Trigonal MnWSeS from first principles

MnWSeS was built from TiMoSeS (P3m1; itself made from VSe by substitution) by replacing Ti by Mn, then replacing Mo by W.

We optimised the atoms and lattice with plane-wave PBEsol in VASP, keeping the symmetry. We then ran MS2 (VASP) on the result. For comparison we relaxed it with the machine-learned potential PET-OMat-S.

Computing times, on virtual CPUs of a shared server
Method | k-points | One run
PBEsol (VASP) | 12×12×6 | 4 min on 1 CPU
MS2 (VASP) | 12×12×6 | 11 min on 1 CPU
PET-OMat-S | n/a | under 1 s on 1 CPU
One run is the wall time to compute the 4-atom cell from scratch, at fixed geometry with those k-points, plus any analysis of its bands, orbitals and charges, which differs between methods.

A machine-learned potential finds that this structure, once disturbed, distorts and gains at least 114 meV per atom. The density of states is a broadened average over interpolated bands, and can be 20% or more from the value at the Fermi level itself. The formation energy's elemental references include antiferromagnetic fcc Mn and the S8 molecule. The Fermi velocity is from interpolated bands, which at times puts it 10 to 20% too low. Bulk MnWSeS was computed with parallel spins. At its relaxed geometry under PBEsol, one antiparallel start ends within 15 meV per magnetic atom, so the true order is left open.

The crystal is trigonal (P3m1). Its primitive cell in POSCAR format:
MnWSeS
1.0
1.6091 0 2.7871
1.6091 0 -2.7871
0 6.6881 0
S Mn Se W
1 1 1 1
Direct
0.6667 0.3333 0.7432
0 0 0.5222
0.3333 0.6667 0.253
0 0 0.9815

At 0 K, PET-OMat-S finds it unstable, with imaginary vibration in a supercell of 16 atoms (down to 131i cm⁻¹).

Property | PBEsol | PET-OMat-S | MS2
Formation energy (eV/atom) | −0.126 | −0.085 | n/a
Spin moment per atom (μB) | 0.85 | n/a | 0.96
Volume per atom (Å³) | 15.00 | 15.83 | n/a
Bulk modulus (GPa) | n/a | 93 | n/a
Density of states at E_F (states/eV per atom) | 0.74 | n/a | 0.57
Mean Fermi velocity (10⁵ m/s) | 3.6 | n/a | 4.4

It has no band gap in PBEsol, and the states at the Fermi level are mainly Mn d and W d.